Crystal record: HgAl2PbCl4 (C2/m)

HgAl2PbCl4 was modelled from HgIn2PbCl4 (C2/m) by replacing In by Al.

The geometry is from r2SCAN (500 eV cutoff) under symmetry constraints. Single-point runs followed with r2SCAN+SOC. Values from PBEsol follow a separate relaxation.

Computing times, on virtual CPUs of a shared AMD EPYC server
Method | k-points | One run
r2SCAN | 10×10×5 | 2.1 min on 1 CPU
PBEsol | 10×10×5 | 75 s on 1 CPU
r2SCAN+SOC | 10×10×5 | 2.1 min on 4 CPUs
One run is the wall time to compute the 8-atom cell from scratch, at fixed geometry with those k-points, plus any analysis of its bands, orbitals and charges, which differs between methods.

An atom moved by 2.2 Å as the cell relaxed, so its bonds may not be those that it was built with. The cell's proportions changed by 80% as it relaxed. A machine-learned potential finds that this structure, once disturbed, distorts and gains at least 80 meV per atom. The density of states is a broadened average over interpolated bands, and can be 20% or more from the value at the Fermi level itself.

{"space_group": "C2/m (No. 12)", "abc_angstrom": [11.955, 3.215, 12.409], "angles": [90, 118.05, 90], "sites": [["Cl", "4i", 0.1498, 0, 0.338], ["Cl", "4i", 0.7662, 0, 0.1612], ["Al", "4i", 0.1959, 0, 0.6487], ["Hg", "2d", 0, 0.5, 0.5], ["Pb", "2a", 0, 0, 0]]}

Property | r2SCAN | PBEsol | r2SCAN+SOC
Formation energy (eV/atom) | −0.893 | −0.775 | n/a
Volume per atom (Å³) | 26.31 | 24.84 | n/a
Density of states at E_F (states/eV per atom) | 0.19 | 0.23 | 0.31
Highest phonon at Γ (cm⁻¹) | n/a | 419 | n/a

It has no band gap in r2SCAN, and the states at the Fermi level are mainly Pb p. The hybrid HSE06 in a DFT program has no result, as it relaxes the crystal to another structure. The machine-learned potential PET-OMAD-S has no result, as it relaxes the crystal to another structure.

At 0 K, PBEsol finds it unstable against strain.